Ir3PdNi4 (Pmm2)

Ir3PdNi4 was built from Co3PdNi4 (Pmm2; itself made from Ni by substitution) by replacing Co by Ir.

The DFT code relaxed the cell in PBEsol, with the DFT code's soft PAW datasets, plane waves to 420 eV, Gaussian smearing of 0.1 eV. That geometry also served for the hybrid HSE06. A copy was also relaxed with the machine-learned potential PET-OMat-S.

Computing times, on virtual CPUs of a shared AMD EPYC server
Method | k-points | One run
PBEsol | 15×11×4 | 2.5 min on 1 CPU
r2SCAN | 15×11×4 | 2.1 min on 1 CPU
HSE06 | 12×9×3 | 1.7 min on 6 CPUs
PET-OMat-S | n/a | under 1 s on 1 CPU
PBEsol+DMFT (w2dynamics) | 14×10×4 | not given
One run is the wall time to compute the 8-atom cell from scratch, at fixed geometry with those k-points, plus any analysis of its bands, orbitals and charges, which differs between methods. DMFT's k-points and times are for primitive cells, which can have fewer atoms, and one run covers its bands and all the iterations of its loop.

The properties listed below are for a state with no moment on Ni. HSE06 tends to make a metal's bands too wide and its moments too large, so a GGA is often nearer to measurement. The density of states is a broadened average over interpolated bands, and can be 20% or more from the value at the Fermi level itself.

Property | Method and value
Formation energy (eV/atom) | PBEsol gives 0.060, PET-OMat-S gives 0.054
Volume per atom (Å³) | PBEsol gives 12.43, PET-OMat-S gives 12.92
Bulk modulus (GPa) | PET-OMat-S gives 230
Density of states at E_F (states/eV per atom) | PBEsol gives 1.49, HSE06 gives 0.80

It has no band gap in PBEsol, and the states at the Fermi level are mainly Ni d and Ir d. It has none in HSE06 either. Dynamical mean-field theory (PBEsol+DMFT in w2dynamics; U = 8.5 eV and J = 0.93 eV on Ni d; U = 5.1 eV and J = 0.7 eV on Pd d) describes the paramagnet at 600 K. Such results depend on U and J. The paramagnet is a Fermi liquid. It has a mass enhancement of 1.4 and no large unscreened d moment.

At 0 K, PET-OMat-S finds no imaginary vibration in a supercell of 64 atoms. In PBEsol it is unstable against its elements.

Orthorhombic, Pmm2 (No. 25), with a = 2.645 Å, b = 3.625 Å, c = 10.367 Å
Ir 1a (0, 0, 0.9878), 1d (1/2, 1/2, 0.3878), 1d (1/2, 1/2, 0.8605)
Ni 1a (0, 0, 0.2657), 1a (0, 0, 0.5046), 1d (1/2, 1/2, 0.6231), 1a (0, 0, 0.7380)
Pd 1d (1/2, 1/2, 0.1325)